Relaxed structures: HfSiO4

One point defect at a time was put into HfSiO4: O vacancy (next to 1 Hf and 2 Si); Si vacancy. The perfect cell has 24 atoms. Its lattice was held, and the atoms relaxed.

A neutral O vacancy (next to 1 Hf and 2 Si) in HfSiO4 (Cmmm), 24-atom cell, relaxed in PBEsol (VASP):
{"group": "Imm2", "cell": {"a": 6.329, "b": 11.781, "c": 6.501}, "sites": [["Hf", "2a", 0, 0, 0.0037], ["Hf", "2b", 0, 0.5, 0.9461], ["Hf", "4d", 0, 0.2432, 0.0121], ["O", "2a", 0, 0, 0.3246], ["O", "2a", 0, 0, 0.683], ["O", "2b", 0, 0.5, 0.6503], ["O", "4d", 0, 0.2333, 0.329], ["O", "4d", 0, 0.2422, 0.6903], ["O", "8e", 0.2172, 0.3777, 0.0126], ["O", "8e", 0.2434, 0.123, 0.9787], ["Si", "4d", 0, 0.1168, 0.508], ["Si", "4d", 0, 0.3482, 0.5137]]}

A neutral Si vacancy in HfSiO4 (Cmmm), 24-atom cell, spin-polarized, relaxed in PBEsol (VASP):
{"group": "Immm", "cell": {"a": 6.329, "b": 6.501, "c": 11.781}, "sites": [["Hf", "4i", 0, 0, 0.1203], ["Hf", "4i", 0, 0, 0.3745], ["O", "4e", 0.2111, 0, 0], ["O", "4f", 0.2164, 0, 0.5], ["O", "8l", 0, 0.3021, 0.3334], ["O", "8l", 0, 0.3229, 0.1157], ["O", "8m", 0.227, 0, 0.2528], ["Si", "2d", 0, 0.5, 0], ["Si", "4j", 0, 0.5, 0.2356]]}
